Crystal record: Sr3Ta2O3S4 (P63)

Sr3Ta2O3S4 was modelled from Ba3V2O3S4 (P63) by replacing V by Ta, then replacing Ba by Sr.

Method
Structure relaxed by r2SCAN in our DFT code. Relaxed separately: the hybrid HSE06 (our DFT code), PBEsol (our DFT code) and the machine-learned potential SevenNet-0.

Computing times, on virtual CPUs of a shared AMD EPYC server
Method | k-points | One run
r2SCAN (our DFT code) | 3×3×5 | 91 s on 1 CPU
r2SCAN (VASP) | 3×3×5 | not given
PBEsol (our DFT code) | 3×3×5 | 59 s on 1 CPU
r2SCAN (our DFT code, second run) | 3×3×5 | 49 s on 1 CPU
HSE06 (our DFT code) | 3×3×5 | 76 s on 6 CPUs
SevenNet-0 | n/a | under 1 s on 1 CPU
One run is the wall time to compute the 24-atom cell from scratch, at fixed geometry with those k-points, plus any analysis of its bands, orbitals and charges, which differs between methods.

The formation energy's elemental references include the S8 molecule. HSE06 tends to make a metal's bands too wide and its moments too large, so a GGA is often nearer to measurement. The density of states is a broadened average over interpolated bands, and can be 20% or more from the value at the Fermi level itself.

Structure
Hexagonal, P63 (No. 173), with a = 10.083 Å, c = 5.661 Å
O 6c (0.5452, 0.1358, 0.229)
S 2b (1/3, 2/3, 0.215), 6c (0.2278, 0.1904, 0.026)
Ta 2a (0, 0, 0.277), 2b (2/3, 1/3, 0.124)
Sr 6c (0.0601, 0.3745, 0.019)

Stability
At 0 K, HSE06 finds it unstable, with imaginary vibration at the zone centre (down to 864i cm⁻¹).

Properties
Method | Formation energy (eV/atom) | Volume per atom (Å³) | Bulk modulus (GPa) | Density of states within 0.4 eV of E_F (states/eV per atom)
r2SCAN | −2.400 | 20.77 | n/a | 0.26
HSE06 | −2.258 | 20.82 | n/a | 0.22
PBEsol | −2.199 | 20.13 | n/a | 0.28
SevenNet-0 | −2.159 | 21.29 | 48 | n/a

It has no band gap in r2SCAN, and the states at the Fermi level are mainly Ta d. It has none in HSE06 either.